Relaxed structures from a DFT study of interstitial Cl in MgO (Fm-3m)

They can include metastable forms and reference structures, such as a clean host or a free molecule. Learned potentials proposed many of the starting structures, and made any amorphous part.

A periodic cell (ClMg80O80, charge -1), relaxed in r2SCAN:
161
Lattice="-4.204 8.408 8.408 -8.408 8.408 -4.204 -4.204 -8.408 8.408" pbc="T T T"
O -6.307 6.301 -2.059
O -8.416 8.406 -2.083
Mg -8.457 6.27 -2.048
Mg -0.036 0.025 0.023
O -4.212 2.1 -0.006
Mg -2.106 2.096 -0.028
O -10.507 4.2 0.004
Mg -8.408 4.176 0.011
O -6.302 4.192 0.003
Mg -4.207 4.197 -0.017
O -8.414 6.292 0.01
Mg -6.311 6.295 -0.006
Mg -8.413 8.397 -0.008
Mg -6.264 0.031 2.098
O -4.199 0.006 2.098
Mg -2.105 -0.019 2.092
O -10.5 2.143 2.097
Mg -8.386 2.105 2.113
O -6.282 2.106 2.095
Mg -4.191 2.102 2.09
O -2.1 2.074 2.07
Mg -10.503 4.2 2.098
O -8.395 4.205 2.095
Mg -6.297 4.198 2.095
O -4.2 4.198 2.079
O -10.507 6.296 2.1
Mg -8.402 6.294 2.09
O -6.307 6.293 2.079
Mg -10.508 8.375 2.091
O -8.419 8.386 2.077
Mg -6.312 8.397 2.078
O -10.512 10.408 2.097
Mg -8.369 10.468 2.094
Mg -10.531 12.319 2.125
O -2.104 4.115 4.11
O -6.382 8.396 4.114
Mg -6.27 -2.108 4.238
O -4.205 -2.104 4.224
Mg -2.113 -2.116 4.214
Mg -8.35 0.032 4.236
O -6.279 -0.003 4.205
Mg -4.195 -0.008 4.197
O -2.108 -0.015 4.199
Mg -6.282 2.118 4.201
O -4.198 2.085 4.197
Mg -2.096 2.061 4.156
O -8.321 2.173 4.197
O -10.499 4.214 4.2
Mg -8.381 4.212 4.2
O -6.276 4.218 4.195
Mg -4.182 4.205 4.198
O -12.593 6.302 4.187
Mg -10.493 6.294 4.193
O -8.405 6.297 4.183
Mg -6.306 6.313 4.179
O -4.2 6.303 4.156
Mg -12.602 8.397 4.199
O -10.508 8.388 4.199
Mg -8.417 8.398 4.179
O -12.604 10.484 4.2
Mg -10.509 10.466 4.232
O -8.423 10.496 4.193
O -10.51 12.568 4.204
Mg -10.476 2.151 4.25
O -10.224 0.265 4.482
Mg -6.325 -4.198 6.295
O -4.205 -4.195 6.299
Mg -8.403 -2.092 6.311
O -6.294 -2.11 6.311
Mg -4.197 -2.115 6.308
Mg -6.292 -0.005 6.318
O -4.201 -0.02 6.303
Mg -12.597 2.1 6.301
Mg -8.404 2.094 6.299
O -6.292 2.089 6.3
Mg -4.228 2.062 6.3
O -12.607 4.204 6.288
Mg -10.499 4.212 6.315
O -8.399 4.206 6.298
Mg -6.305 4.188 6.311
O -4.199 4.164 6.299
Mg -12.563 6.295 6.263
O -10.479 6.306 6.278
Mg -8.399 6.3 6.289
O -6.347 6.298 6.29
Mg -4.35 6.361 6.347
O -12.597 8.397 6.291
Mg -10.5 8.399 6.306
O -8.422 8.408 6.291
Mg -6.367 8.451 6.263
Mg -12.611 10.488 6.321
O -10.51 10.49 6.309
Mg -8.425 10.525 6.297
Mg -10.527 12.599 6.309
O -8.431 12.627 6.297
Mg -10.482 0.047 6.361
O -8.328 -0.01 6.378
O -10.508 2.175 6.381
O -12.607 12.528 6.377
O -12.52 6.311 8.318
O -4.208 -6.287 8.404
O -6.308 -4.207 8.392
Mg -4.198 -4.21 8.397
O -8.409 -2.114 8.401
Mg -6.3 -2.11 8.382
O -10.511 -0.006 8.414
Mg -8.394 -0.006 8.411
O -6.281 -0.006 8.409
O -12.614 2.084 8.407
Mg -10.508 2.113 8.417
O -8.411 2.084 8.409
Mg -6.315 2.089 8.4
O -6.37 4.127 8.398
Mg -12.616 4.209 8.415
O -10.495 4.216 8.415
Mg -8.41 4.183 8.399
Mg -4.231 4.156 8.436
Mg -10.466 6.303 8.37
O -8.405 6.303 8.397
Mg -6.355 6.272 8.445
Mg -12.605 8.389 8.412
O -10.49 8.407 8.405
Mg -8.402 8.408 8.398
O -6.331 8.407 8.401
O -12.605 10.482 8.424
Mg -10.508 10.505 8.405
O -4.474 6.034 8.68
Cl -14.458 6.047 10.255
O -6.295 -2.108 10.41
Mg -6.298 -4.251 10.463
Mg -8.433 -2.114 10.465
O -8.399 -0.014 10.486
Mg -6.294 0.023 10.473
O -10.493 2.076 10.498
Mg -8.4 2.105 10.49
O -6.299 2.089 10.498
O -12.528 4.116 10.516
Mg -10.473 4.161 10.509
O -8.403 4.203 10.495
Mg -6.298 4.197 10.501
Mg -12.323 6.325 10.535
O -10.416 6.309 10.513
Mg -8.396 6.299 10.518
O -12.566 8.406 10.509
Mg -14.754 8.557 10.55
O -6.375 6.302 10.582
O -15.775 7.378 11.562
Mg -6.323 -2.086 12.321
O -8.402 2.17 12.529
Mg -8.436 0.028 12.556
O -6.297 -0.005 12.571
Mg -10.507 2.092 12.608
Mg -6.314 2.105 12.596
Mg -12.616 4.202 12.597
O -10.505 4.21 12.606
Mg -8.401 4.208 12.593
O -12.572 6.305 12.615
Mg -14.76 6.375 12.759
O -8.695 0.272 14.427
O -10.594 2.175 14.705
Mg -8.456 2.151 14.676

A periodic cell (ClMg80O80, charge +1), relaxed in r2SCAN:
161
Lattice="-4.204 8.408 8.408 -8.408 8.408 -4.204 -4.204 -8.408 8.408" pbc="T T T"
Mg -8.432 6.336 -2.109
O -6.382 6.381 -2.118
O -8.429 8.426 -2.098
O -3.783 3.801 -1.693
Mg -0.004 0.003 0.002
Mg -2.094 2.059 0.04
O -10.46 4.205 0.001
Mg -8.403 4.208 0.006
O -6.295 4.205 -0.017
Mg -10.488 6.327 0.005
O -8.408 6.309 0
Mg -6.307 6.309 -0.024
O -10.506 8.408 0.009
Mg -8.406 8.408 -0.003
Mg -10.506 10.504 0.002
O -4.193 2.027 0.075
Mg -4.205 4.188 0.152
Mg -10.578 12.618 2.04
Mg -6.305 0.032 2.075
O -4.21 -0.02 2.129
Mg -2.105 -0.003 2.113
O -10.5 2.107 2.093
Mg -8.4 2.111 2.089
O -6.305 2.115 2.1
Mg -4.2 2.079 2.127
O -2.097 2.092 2.127
Mg -10.478 4.205 2.125
O -8.402 4.207 2.099
Mg -6.318 4.205 2.107
O -4.206 4.204 2.136
O -10.505 6.308 2.101
Mg -8.402 6.304 2.094
O -6.302 6.296 2.088
Mg -10.508 8.41 2.102
O -8.403 8.404 2.101
Mg -6.305 8.38 2.078
O -10.512 10.511 2.096
Mg -8.407 10.491 2.087
O -10.636 12.62 4.11
O -4.209 -2.105 4.214
Mg -6.327 -1.879 4.197
O -10.523 0.025 4.19
Mg -4.184 0.021 4.211
Mg -8.437 0.053 4.173
O -6.305 0.068 4.205
O -12.6 2.102 4.214
Mg -10.509 2.105 4.203
O -8.412 2.118 4.196
Mg -6.308 2.123 4.203
O -4.202 2.105 4.209
O -10.496 4.206 4.212
Mg -8.405 4.205 4.203
O -6.314 4.205 4.197
Mg -4.217 4.204 4.197
O -2.106 4.205 4.198
O -12.607 6.307 4.206
Mg -10.507 6.307 4.203
O -8.412 6.296 4.195
Mg -6.308 6.287 4.198
O -4.203 6.301 4.198
O -6.305 8.342 4.196
O -10.514 8.405 4.202
Mg -8.428 8.37 4.19
Mg -10.541 10.495 4.198
O -8.417 10.506 4.205
Mg -12.553 4.2 4.274
O -4.152 -4.204 6.318
O -6.31 -2.097 6.317
Mg -4.188 -2.083 6.31
Mg -8.424 -1.955 6.286
Mg -10.54 0.024 6.298
O -8.409 0.041 6.301
Mg -6.299 0.04 6.329
O -4.207 0.004 6.306
Mg -12.612 2.099 6.314
O -10.509 2.104 6.303
Mg -8.409 2.114 6.301
O -6.311 2.113 6.311
Mg -4.212 2.105 6.303
O -12.588 4.206 6.332
Mg -10.496 4.205 6.304
O -8.404 4.205 6.301
Mg -6.313 4.205 6.295
O -4.236 4.204 6.276
Mg -12.609 6.312 6.309
O -10.507 6.309 6.298
Mg -8.407 6.296 6.3
O -6.31 6.294 6.305
Mg -4.209 6.304 6.298
O -12.611 8.411 6.301
Mg -10.518 8.4 6.301
O -8.403 8.369 6.302
Mg -6.279 8.357 6.334
Mg -8.389 10.365 6.319
Mg -12.621 10.502 6.3
O -10.498 10.524 6.295
O -12.647 12.615 6.297
Mg -10.665 12.631 6.299
Mg -6.114 -4.212 6.584
O -8.405 -2.112 8.396
Mg -6.306 -2.084 8.439
O -10.505 0.004 8.406
Mg -8.41 0.013 8.417
O -6.312 0.006 8.413
Mg -4.207 -0.001 8.409
O -12.604 2.101 8.412
Mg -10.508 2.083 8.387
O -8.412 2.109 8.412
Mg -6.312 2.104 8.41
O -4.219 2.096 8.406
Mg -12.623 4.206 8.386
O -10.499 4.205 8.362
Mg -8.387 4.205 8.386
O -6.315 4.204 8.403
Mg -4.245 4.21 8.374
O -12.606 6.313 8.399
Mg -10.507 6.327 8.382
O -8.412 6.297 8.411
Mg -6.311 6.303 8.412
O -4.227 6.315 8.398
O -14.706 8.41 8.4
Mg -12.605 8.418 8.397
O -10.506 8.408 8.396
Mg -8.403 8.383 8.435
O -6.304 8.384 8.424
Mg -14.687 10.491 8.405
O -12.6 10.518 8.393
Mg -10.49 10.511 8.401
O -6.219 -4.209 8.534
Mg -10.502 4.206 10.311
Mg -6.285 -4.208 10.547
Mg -8.409 -2.094 10.519
O -6.305 -2.093 10.52
O -8.411 0 10.512
Mg -6.306 0.004 10.51
O -10.51 2.101 10.516
Mg -8.408 2.099 10.512
O -6.31 2.105 10.512
O -12.618 4.206 10.459
O -8.412 4.204 10.519
Mg -6.294 4.205 10.49
O -14.721 6.31 10.489
Mg -12.618 6.345 10.478
O -10.509 6.31 10.503
Mg -8.41 6.306 10.518
O -6.314 6.301 10.521
Mg -14.709 8.41 10.499
O -12.606 8.437 10.483
Mg -12.889 4.216 12.419
O -12.629 6.402 12.529
Mg -6.305 -2.094 12.605
Mg -8.381 -0.029 12.61
Mg -10.501 1.88 12.632
O -8.399 2.099 12.61
Mg -8.206 4.201 12.613
Mg -14.754 6.351 12.598
Cl -10.564 4.204 12.668
O -13.023 4.609 14.294
O -8.389 -0.021 14.706
O -10.428 2.008 14.731
Mg -8.378 2.066 14.721

A periodic cell (ClMg80O80, atomic moments summing to 0.9 μB), relaxed in r2SCAN:
161
Lattice="-4.204 8.408 8.408 -8.408 8.408 -4.204 -4.204 -8.408 8.408" pbc="T T T"
O -4.892 4.867 -2.061
Mg -8.468 6.363 -2.106
O -6.507 6.51 -2.113
O -8.466 8.469 -2.107
Mg -4.226 4.205 -0.208
Mg -6.301 6.305 -0.074
O -4.225 2.033 0.007
Mg -2.109 2.082 -0.047
O -10.455 4.204 -0.003
Mg -8.425 4.208 0.022
O -6.384 4.177 0.015
Mg -10.488 6.341 -0.003
O -8.431 6.317 0.001
Mg -8.406 8.422 -0.007
Mg -10.504 10.523 -0.01
O -4.211 -0.006 2.106
Mg -2.116 0.024 2.089
O -10.488 2.097 2.093
Mg -8.398 2.106 2.089
O -6.308 2.103 2.092
Mg -4.202 2.123 2.066
O -2.114 2.113 2.086
Mg -10.469 4.206 2.121
O -8.411 4.203 2.106
Mg -6.294 4.207 2.063
O -4.207 4.207 2.063
O -10.498 6.317 2.095
Mg -8.391 6.305 2.08
O -6.302 6.298 2.073
Mg -10.493 8.422 2.092
O -8.403 8.401 2.089
Mg -6.303 8.382 2.071
O -10.509 10.51 2.094
Mg -8.401 10.525 2.124
Mg -10.496 12.61 2.106
O -4.19 -2.088 4.204
Mg -6.302 -1.875 4.199
O -10.509 0.033 4.192
Mg -4.174 0.042 4.188
O -2.102 0.018 4.2
Mg -8.428 0.055 4.18
O -6.291 0.075 4.201
O -12.589 2.109 4.201
Mg -10.505 2.106 4.198
O -8.404 2.122 4.193
Mg -6.295 2.131 4.185
O -4.196 2.116 4.188
O -10.493 4.208 4.206
Mg -8.395 4.205 4.189
O -6.299 4.203 4.182
Mg -4.194 4.203 4.179
O -12.6 6.312 4.197
Mg -10.504 6.304 4.197
O -8.408 6.286 4.187
Mg -6.293 6.275 4.178
O -4.189 6.285 4.188
O -6.294 8.318 4.18
O -10.519 8.389 4.198
Mg -8.422 8.352 4.173
O -8.43 10.429 4.193
Mg -10.529 10.479 4.19
O -10.6 12.585 4.186
Mg -12.553 4.202 4.261
O -4.115 -4.191 6.303
O -6.265 -2.054 6.308
Mg -4.158 -2.054 6.3
Mg -8.359 -1.866 6.311
O -4.189 0.023 6.295
Mg -10.562 0.062 6.301
O -8.39 0.09 6.302
Mg -6.272 0.069 6.323
Mg -12.635 2.116 6.296
O -10.51 2.12 6.299
Mg -8.403 2.129 6.298
O -6.294 2.126 6.3
Mg -4.191 2.12 6.295
O -12.597 4.208 6.317
Mg -10.501 4.203 6.296
O -8.399 4.204 6.291
Mg -6.294 4.204 6.285
O -4.205 4.199 6.286
Mg -12.616 6.299 6.308
O -10.514 6.295 6.295
Mg -8.405 6.279 6.292
O -6.3 6.273 6.295
Mg -4.177 6.279 6.304
O -8.414 8.319 6.296
Mg -6.253 8.31 6.32
O -12.619 8.393 6.301
Mg -10.535 8.374 6.299
Mg -8.429 10.282 6.312
Mg -12.645 10.471 6.301
O -10.533 10.482 6.295
O -12.7 12.6 6.296
Mg -10.771 12.559 6.331
Mg -6.05 -4.123 6.535
O -10.498 4.204 8.35
Mg -6.303 -2.066 8.443
O -8.378 -2.026 8.422
O -10.509 0.029 8.407
Mg -8.411 0.036 8.429
O -6.295 0.022 8.408
Mg -4.201 0 8.404
O -12.61 2.114 8.406
Mg -10.515 2.087 8.389
O -8.407 2.119 8.41
Mg -6.305 2.106 8.407
O -4.214 2.092 8.405
Mg -12.636 4.203 8.389
Mg -8.383 4.203 8.381
O -6.311 4.199 8.392
Mg -4.235 4.205 8.375
Mg -14.703 6.294 8.407
O -12.602 6.299 8.408
Mg -10.512 6.321 8.384
O -8.413 6.289 8.403
Mg -6.309 6.297 8.404
O -4.232 6.302 8.397
O -14.697 8.39 8.405
Mg -12.609 8.393 8.411
O -10.513 8.394 8.393
Mg -8.405 8.374 8.422
O -6.311 8.371 8.412
Mg -4.204 8.407 8.405
Mg -14.686 10.473 8.405
O -12.617 10.493 8.396
Mg -10.514 10.502 8.405
O -6.224 -4.173 8.474
Mg -10.522 4.2 10.293
Mg -6.323 -4.203 10.495
Mg -8.408 -2.116 10.477
O -6.296 -2.092 10.517
O -8.404 0.007 10.518
Mg -6.311 -0.007 10.512
O -10.503 2.096 10.511
Mg -8.413 2.098 10.519
O -6.312 2.094 10.509
O -12.602 4.202 10.49
O -8.394 4.204 10.498
Mg -6.305 4.201 10.481
O -14.695 6.288 10.522
Mg -12.608 6.284 10.537
O -10.499 6.318 10.498
Mg -8.407 6.307 10.509
O -6.324 6.308 10.512
Mg -14.692 8.38 10.513
O -12.599 8.416 10.502
Mg -10.507 8.435 10.478
O -6.306 -4.204 12.601
Mg -8.374 -0.044 12.605
O -8.372 2.09 12.603
Cl -10.493 4.209 12.577
Mg -8.183 4.195 12.604
O -12.586 6.385 12.608
Mg -10.508 1.868 12.672
Mg -14.731 6.329 12.669
Mg -12.836 4.194 12.925
O -8.347 -0.068 14.704
O -10.321 1.871 14.709
Mg -8.349 2.038 14.711
O -11.925 3.57 14.718

A periodic cell (ClMg80O80, charge +2, atomic moments summing to 0.9 μB), relaxed in r2SCAN:
161
Lattice="-4.204 8.408 8.408 -8.408 8.408 -4.204 -4.204 -8.408 8.408" pbc="T T T"
Mg -8.444 6.326 -2.108
O -6.348 6.35 -2.119
O -8.414 8.413 -2.102
O -3.815 3.756 -1.747
Mg -0.004 0.005 0.002
O -4.192 2.063 0.042
Mg -2.085 2.065 0.048
O -10.458 4.207 0.001
Mg -8.406 4.208 0.009
O -6.279 4.206 -0.032
Mg -10.487 6.328 0.004
O -8.399 6.308 -0.008
Mg -6.303 6.307 -0.01
O -10.504 8.409 0.004
Mg -8.404 8.407 -0.004
Mg -10.505 10.506 0.002
Mg -4.193 4.21 0.172
Mg -10.581 12.616 2.038
Mg -6.305 0.035 2.075
O -4.211 -0.003 2.115
Mg -2.105 -0.004 2.111
O -10.497 2.106 2.095
Mg -8.4 2.115 2.093
O -6.299 2.117 2.094
Mg -4.2 2.091 2.139
O -2.098 2.093 2.121
Mg -10.473 4.209 2.125
O -8.396 4.208 2.095
Mg -6.317 4.207 2.113
O -4.204 4.206 2.141
O -10.5 6.311 2.098
Mg -8.4 6.303 2.094
O -6.298 6.298 2.089
Mg -10.507 8.41 2.099
O -8.401 8.404 2.099
Mg -6.305 8.381 2.076
O -10.511 10.513 2.099
Mg -8.41 10.488 2.077
O -10.627 12.617 4.137
O -4.21 -2.099 4.212
Mg -6.305 -1.876 4.196
O -10.517 0.018 4.196
Mg -4.18 0.028 4.211
Mg -8.432 0.067 4.18
O -6.308 0.068 4.207
O -12.606 2.105 4.209
Mg -10.506 2.111 4.203
O -8.409 2.122 4.194
Mg -6.307 2.129 4.206
O -4.201 2.107 4.211
O -10.495 4.208 4.21
Mg -8.403 4.208 4.203
O -6.311 4.207 4.199
Mg -4.217 4.208 4.204
O -2.106 4.207 4.199
O -12.609 6.307 4.205
Mg -10.506 6.306 4.203
O -8.41 6.294 4.193
Mg -6.308 6.286 4.201
O -4.203 6.307 4.205
O -6.31 8.347 4.203
O -10.513 8.405 4.202
Mg -8.43 8.356 4.181
Mg -10.553 10.484 4.19
O -8.424 10.514 4.21
Mg -12.548 4.206 4.278
O -4.15 -4.2 6.319
O -6.312 -2.1 6.322
Mg -4.175 -2.074 6.311
Mg -8.392 -1.897 6.318
Mg -10.531 0.04 6.298
O -4.205 0.007 6.306
O -8.405 0.059 6.303
Mg -6.287 0.057 6.331
Mg -12.608 2.103 6.315
O -10.509 2.109 6.301
Mg -8.407 2.126 6.303
O -6.308 2.118 6.312
Mg -4.212 2.108 6.303
O -12.594 4.207 6.328
Mg -10.496 4.207 6.304
O -8.405 4.207 6.302
Mg -6.313 4.206 6.298
O -4.231 4.207 6.284
Mg -12.609 6.312 6.311
O -10.511 6.307 6.299
Mg -8.409 6.287 6.299
O -6.309 6.293 6.309
Mg -4.214 6.304 6.299
Mg -6.288 8.346 6.331
O -12.613 8.412 6.303
Mg -10.532 8.385 6.3
O -8.406 8.354 6.302
Mg -8.426 10.309 6.29
Mg -12.633 10.496 6.3
O -10.496 10.526 6.292
O -12.653 12.614 6.299
Mg -10.689 12.61 6.289
Mg -6.094 -4.181 6.591
O -8.398 -2.113 8.393
O -10.501 -0.002 8.398
Mg -8.408 0.03 8.43
O -6.313 0.009 8.414
Mg -4.208 0.001 8.41
O -12.605 2.099 8.407
Mg -10.508 2.088 8.386
O -8.414 2.114 8.414
Mg -6.314 2.108 8.413
O -4.22 2.097 8.408
Mg -12.623 4.206 8.383
O -10.502 4.207 8.361
Mg -8.389 4.206 8.387
O -6.316 4.205 8.406
Mg -4.252 4.208 8.374
O -12.607 6.315 8.402
Mg -10.508 6.325 8.382
O -8.414 6.297 8.413
Mg -6.314 6.301 8.412
O -4.224 6.317 8.404
O -14.707 8.412 8.408
Mg -12.608 8.416 8.399
O -10.502 8.415 8.396
Mg -8.405 8.371 8.43
O -6.31 8.395 8.418
Mg -14.687 10.494 8.407
O -12.598 10.516 8.397
Mg -10.504 10.515 8.402
O -6.244 -4.202 8.526
Mg -6.296 -2.069 8.453
Mg -10.502 4.206 10.308
Mg -8.406 -2.087 10.531
O -6.307 -2.089 10.523
O -8.414 0.003 10.516
Mg -6.307 0.008 10.516
O -10.514 2.102 10.516
Mg -8.408 2.104 10.513
O -6.313 2.106 10.517
O -12.621 4.207 10.46
O -8.416 4.206 10.524
Mg -6.299 4.205 10.491
O -14.72 6.312 10.5
Mg -12.616 6.336 10.47
O -10.513 6.312 10.51
Mg -8.41 6.305 10.515
O -6.317 6.305 10.52
Mg -14.709 8.414 10.502
O -12.604 8.425 10.499
Mg -6.283 -4.202 10.553
Mg -12.895 4.197 12.407
Mg -6.305 -2.093 12.609
Mg -8.383 -0.024 12.613
Mg -10.503 1.882 12.611
O -8.408 2.104 12.617
Mg -8.203 4.205 12.612
Mg -14.762 6.35 12.59
O -12.63 6.366 12.563
Cl -10.571 4.207 12.674
O -12.982 4.652 14.346
O -8.405 -0.005 14.711
O -10.461 2.047 14.732
Mg -8.367 2.081 14.72

A periodic cell (ClMg39O39, atomic moments summing to 0.9 μB), relaxed in r2SCAN:
79
Lattice="-6.306 4.204 6.306 -6.306 -6.306 4.204 6.306 4.204 6.306" pbc="T T T"
O -2.061 -2.121 2.081
Mg -2.088 -0.035 2.107
O 0.041 -0.03 2.144
O -4.209 -2.215 4.129
Mg -2.086 -2.171 4.135
Mg -4.162 -4.3 4.186
Mg -4.172 -0.268 4.2
O -2.051 -0.047 4.168
Mg 0.064 -0.048 4.173
Cl -4.142 2.022 4.182
Mg -1.832 2.039 4.206
Mg 2.133 2.043 4.188
O 0.102 2.062 4.182
O -2.268 -2.143 6.086
O 0.082 -0.022 6.217
Mg -6.24 -4.23 6.285
O -4.174 -4.247 6.31
Mg -4.219 -2.172 6.258
O -6.261 -2.139 6.278
Mg -2.053 -0.102 6.294
Mg -6.252 -0.004 6.257
O -4.181 -0.026 6.292
O -2.021 2.044 6.29
Mg 0.065 2.035 6.327
O 2.15 2.07 6.284
Mg 2.109 4.135 6.301
Mg -1.994 4.163 6.349
O 0.056 4.152 6.293
O 4.222 4.169 6.3
O -6.288 2.067 6.355
Mg -4.143 2.127 6.502
Mg -6.288 4.175 6.495
O -3.96 4.163 6.496
O -0.646 -2.094 7.734
O -8.277 -2.151 8.375
Mg -6.247 -2.122 8.384
O -4.24 -2.137 8.395
Mg -2.317 -2.103 8.434
Mg 0.028 -0.25 8.375
Mg -8.304 0.012 8.376
O -6.256 -0.029 8.383
Mg -4.189 -0.017 8.38
O -2.132 -0.004 8.404
Mg -2.012 2.05 8.399
O 0.046 2.034 8.385
Mg 2.116 2.029 8.365
Mg -6.271 2.066 8.412
O -1.996 4.178 8.447
Mg 0.054 4.188 8.434
O 2.143 4.152 8.382
O -4.155 2.072 8.451
Mg -4.09 4.196 8.458
O -4.16 -0.048 10.44
O -6.245 2.052 10.433
Mg -6.275 -0.064 10.457
O -8.336 -0.048 10.455
Mg -2.038 -0.04 10.465
O 0.021 -0.036 10.536
Mg 0.028 2.019 10.457
Mg -4.112 2.081 10.46
O -2.046 2.056 10.492
O 0.058 4.143 10.501
O -4.14 4.156 10.498
Mg -2.017 4.178 10.5
O -2.139 6.259 10.522
Mg -0.173 6.579 10.501
Mg -4.155 -0.043 12.383
Mg -6.204 2.065 12.379
O -6.233 -0.04 12.528
Mg -8.37 0.021 12.574
O -2.052 -0.041 12.59
O -4.119 2.064 12.559
Mg -2.007 2.062 12.554
Mg -4.144 4.195 12.559
O -2.043 4.163 12.592
Mg -2.073 6.267 12.616
Mg -3.897 2.282 14.622
O -4.077 4.22 14.647
O -5.571 2.066 15.318

A periodic cell (ClMg39O39, charge +2, net moment 1 μB), relaxed in HSE06:
79
Lattice="-6.306 4.204 6.306 -6.306 -6.306 4.204 6.306 4.204 6.306" pbc="T T T"
O -2.044 -2.085 2.061
Mg -1.851 0.012 2.053
O 0.093 0.013 2.056
Mg 2.129 2.12 4.147
Mg -4.135 -4.224 4.194
O -4.112 -2.119 4.175
Mg -2.024 -2.104 4.163
O -1.994 0.024 4.171
Mg 0.064 0.025 4.186
O -4.162 2.107 4.173
Mg -2.029 2.142 4.158
O 0.052 2.122 4.163
Mg -3.923 0.037 4.446
O -6.248 2.101 6.249
Mg -6.24 -4.189 6.289
O -4.165 -4.187 6.267
O -6.248 -2.1 6.295
Mg -4.146 -2.103 6.281
O -2.047 -2.063 6.266
Mg -1.997 0.032 6.335
O 0.057 0.031 6.284
Mg -4.15 2.143 6.298
O -2.051 2.123 6.265
Mg 0.048 2.104 6.253
O 2.146 2.122 6.274
O -4.098 0.03 6.373
Mg -6.241 0.03 6.452
Mg -0.234 4.215 8.151
O -8.364 -2.078 8.35
O -4.157 -2.083 8.331
Mg -4.18 4.223 8.344
O -2.16 4.225 8.315
Mg -6.274 -2.098 8.367
Mg -2.057 -2.063 8.354
Mg -8.346 0.01 8.378
O -6.252 0.019 8.41
Mg -4.131 0.037 8.395
O -2.04 0.022 8.402
Mg 0.036 0.001 8.366
Mg 2.164 1.911 8.375
Mg -6.239 2.12 8.385
O -4.162 2.121 8.381
Mg -2.083 2.106 8.372
O 0.035 2.138 8.385
Cl 2.092 4.227 8.43
O -0.293 4.651 10.131
Mg -4.144 -2.093 10.275
O -10.476 -2.092 10.448
Mg -8.417 -2.09 10.413
O -6.264 -2.09 10.423
Mg -12.549 -2.082 10.463
O -2.054 -2.091 10.476
O -8.359 0.007 10.463
Mg -6.256 0.036 10.459
O -4.151 0.018 10.482
Mg -2.07 -0.001 10.485
O 0.052 -0.034 10.479
Mg 0.034 1.912 10.459
O -6.251 2.13 10.468
Mg -4.17 2.13 10.45
O -2.039 2.15 10.469
O -4.198 4.229 10.473
Mg -2.243 4.23 10.46
O -2.089 6.356 10.46
Mg 0.063 6.529 10.473
O 0.42 3.785 10.794
O -6.27 0.058 12.535
Mg -6.277 2.163 12.542
O -2.022 4.231 12.548
O -2.052 0.019 12.572
Mg -8.389 0.054 12.563
Mg -4.151 0.241 12.567
Mg -2.023 2.148 12.562
O -4.151 2.183 12.565
Mg -4.163 4.228 12.572
Mg -2.051 6.322 12.564
Mg -4.14 2.141 14.678
O -6.258 2.167 14.66
O -4.15 4.177 14.681

A periodic cell (ClMg39O39, charge +1), relaxed in HSE06:
79
Lattice="-6.306 4.204 6.306 -6.306 -6.306 4.204 6.306 4.204 6.306" pbc="T T T"
O -2.042 -2.083 2.054
Mg -1.854 0.016 2.055
O 0.092 0.019 2.054
Mg 2.137 2.123 4.148
Mg -4.132 -4.221 4.195
O -4.079 -2.17 4.174
Mg -2.033 -2.108 4.16
O -2.005 0.023 4.17
Mg 0.066 0.024 4.185
O -4.156 2.12 4.171
Mg -2.038 2.132 4.159
O 0.054 2.106 4.178
Mg -3.964 0.014 4.437
Mg -6.24 -4.181 6.289
O -4.163 -4.193 6.269
O -6.252 -2.145 6.335
Mg -4.152 -2.107 6.28
O -2.049 -2.062 6.262
Mg -2.003 0.026 6.331
O 0.057 0.028 6.283
O -6.253 2.114 6.255
Mg -4.154 2.135 6.289
O -2.047 2.119 6.265
Mg 0.053 2.11 6.265
O 2.147 2.121 6.28
Mg -6.255 0.016 6.411
O -4.071 0.027 6.383
Mg -0.224 4.23 8.185
O -4.165 -2.073 8.338
Mg -4.174 4.226 8.345
O -2.168 4.228 8.284
O -8.367 -2.085 8.355
Mg -6.273 -2.105 8.367
Mg -2.058 -2.065 8.351
Mg -8.345 0.005 8.375
O -6.253 0.021 8.396
Mg -4.132 0.037 8.391
O -2.035 0.024 8.406
Mg 0.035 -0.003 8.376
Mg 2.163 1.911 8.39
Mg -6.241 2.117 8.374
O -4.161 2.123 8.378
Mg -2.075 2.115 8.377
O 0.04 2.119 8.381
Cl 2.097 4.226 8.425
O -0.352 4.612 10.064
Mg -4.144 -2.089 10.279
O -10.481 -2.093 10.445
Mg -8.412 -2.091 10.416
O -6.259 -2.088 10.431
Mg -4.162 2.139 10.448
Mg 0.04 6.457 10.448
O -2.052 -2.082 10.48
O -8.349 -0.001 10.455
Mg -6.257 0.042 10.456
O -4.148 0.024 10.475
Mg -2.059 0.012 10.489
O 0.053 -0.009 10.478
Mg 0.066 1.988 10.482
O -6.252 2.144 10.453
O -2.045 2.141 10.474
O -4.184 4.23 10.475
Mg -2.201 4.246 10.475
O -2.126 6.402 10.466
O 0.461 3.836 10.868
O -6.268 0.108 12.495
Mg -6.28 2.158 12.544
O -2.058 0.015 12.575
Mg -8.384 0.055 12.568
Mg -4.169 0.239 12.567
Mg -2.016 2.141 12.564
O -4.147 2.181 12.562
Mg -4.158 4.224 12.573
O -2.04 4.231 12.567
Mg -2.052 6.328 12.559
O -6.26 2.143 14.664
Mg -4.151 2.133 14.678
O -4.153 4.174 14.677
Mg -6.243 2.124 16.759
